Relaxed structures: CsCaHF2

In CsCaHF2, one Cs atom in 8 was replaced by Rb, Sr or Ba. All runs used one cell of 40 atoms, in which the atoms and the lattice relaxed.

CsCaHF2 (P4/mmm), relaxed in r2SCAN:
{"group": "P4/mmm", "cell": {"a": 4.523, "c": 4.56}, "sites": [["Ca", "1d", 0.5, 0.5, 0.5], ["Cs", "1a", 0, 0, 0], ["F", "2e", 0, 0.5, 0.5], ["H", "1c", 0.5, 0.5, 0]]}

Rb substituting for Cs in CsCaHF2 (P4/mmm), 1 in 8, relaxed in r2SCAN:
{"group": "I4/mmm", "cell": {"a": 12.773, "c": 9.095}, "sites": [["Ca", "16n", 0, 0.2493, 0.2493], ["Cs", "2b", 0, 0, 0.5], ["Cs", "4c", 0, 0.5, 0], ["Cs", "8h", 0.25, 0.25, 0], ["F", "16k", 0.1253, 0.3747, 0.25], ["F", "16m", 0.1238, 0.1238, 0.2472], ["H", "8i", 0, 0.247, 0], ["H", "8j", 0, 0.2495, 0.5], ["Rb", "2a", 0, 0, 0]]}

Rb substituting for Cs in CsCaHF2 (P4/mmm), 1 in 8, relaxed in PBEsol:
{"group": "I4/mmm", "cell": {"a": 12.675, "c": 9.057}, "sites": [["Ca", "16n", 0, 0.2494, 0.2494], ["Cs", "2b", 0, 0, 0.5], ["Cs", "4c", 0, 0.5, 0], ["Cs", "8h", 0.2499, 0.2499, 0], ["F", "16k", 0.1252, 0.3748, 0.25], ["F", "16m", 0.1239, 0.1239, 0.2476], ["H", "8i", 0, 0.2472, 0], ["H", "8j", 0, 0.2495, 0.5], ["Rb", "2a", 0, 0, 0]]}

Rb substituting for Cs in CsCaHF2 (P4/mmm), 1 in 8, relaxed in HSE06:
{"group": "I4/mmm", "cell": {"a": 12.819, "c": 9.2}, "sites": [["Ca", "16n", 0, 0.2493, 0.2493], ["Cs", "2b", 0, 0, 0.5], ["Cs", "4c", 0, 0.5, 0], ["Cs", "8h", 0.2499, 0.2499, 0], ["F", "16k", 0.1253, 0.3747, 0.25], ["F", "16m", 0.1239, 0.1239, 0.2474], ["H", "8i", 0, 0.2473, 0], ["H", "8j", 0, 0.2494, 0.5], ["Rb", "2a", 0, 0, 0]]}

Sr substituting for Cs in CsCaHF2 (P4/mmm), 1 in 8, spin-polarized, relaxed in r2SCAN:
{"group": "I4/mmm", "cell": {"a": 12.753, "c": 9.034}, "sites": [["Ca", "16n", 0, 0.2488, 0.2466], ["Cs", "2b", 0, 0, 0.5], ["Cs", "4c", 0, 0.5, 0], ["Cs", "8h", 0.2487, 0.2487, 0], ["F", "16k", 0.1268, 0.3732, 0.25], ["F", "16m", 0.1192, 0.1192, 0.2455], ["H", "8i", 0, 0.209, 0], ["H", "8j", 0, 0.2496, 0.5], ["Sr", "2a", 0, 0, 0]]}

Sr substituting for Cs in CsCaHF2 (P4/mmm), 1 in 8, spin-polarized, relaxed in PBEsol (doubtful: this method may have relaxed the cell to another structure than the given one):
{"group": "I4/mmm", "cell": {"a": 12.639, "c": 9.024}, "sites": [["Ca", "16n", 0, 0.2483, 0.2478], ["Cs", "2b", 0, 0, 0.5], ["Cs", "4c", 0, 0.5, 0], ["Cs", "8h", 0.2466, 0.2466, 0], ["F", "16k", 0.1281, 0.3719, 0.25], ["F", "16m", 0.1141, 0.1141, 0.2214], ["H", "8i", 0, 0.2404, 0], ["H", "8j", 0, 0.2446, 0.5], ["Sr", "2a", 0, 0, 0]]}

Ba substituting for Cs in CsCaHF2 (P4/mmm), 1 in 8, spin-polarized, relaxed in r2SCAN:
{"group": "I4/mmm", "cell": {"a": 12.785, "c": 9.046}, "sites": [["Ba", "2a", 0, 0, 0], ["Ca", "16n", 0, 0.2495, 0.2471], ["Cs", "2b", 0, 0, 0.5], ["Cs", "4c", 0, 0.5, 0], ["Cs", "8h", 0.2498, 0.2498, 0], ["F", "16k", 0.1274, 0.3726, 0.25], ["F", "16m", 0.118, 0.118, 0.237], ["H", "8i", 0, 0.232, 0], ["H", "8j", 0, 0.2477, 0.5]]}

Ba substituting for Cs in CsCaHF2 (P4/mmm), 1 in 8, spin-polarized, relaxed in PBEsol:
{"group": "I4/mmm", "cell": {"a": 12.683, "c": 9.006}, "sites": [["Ba", "2a", 0, 0, 0], ["Ca", "16n", 0, 0.2494, 0.247], ["Cs", "2b", 0, 0, 0.5], ["Cs", "4c", 0, 0.5, 0], ["Cs", "8h", 0.2491, 0.2491, 0], ["F", "16k", 0.1276, 0.3724, 0.25], ["F", "16m", 0.1177, 0.1177, 0.2362], ["H", "8i", 0, 0.2298, 0], ["H", "8j", 0, 0.2473, 0.5]]}
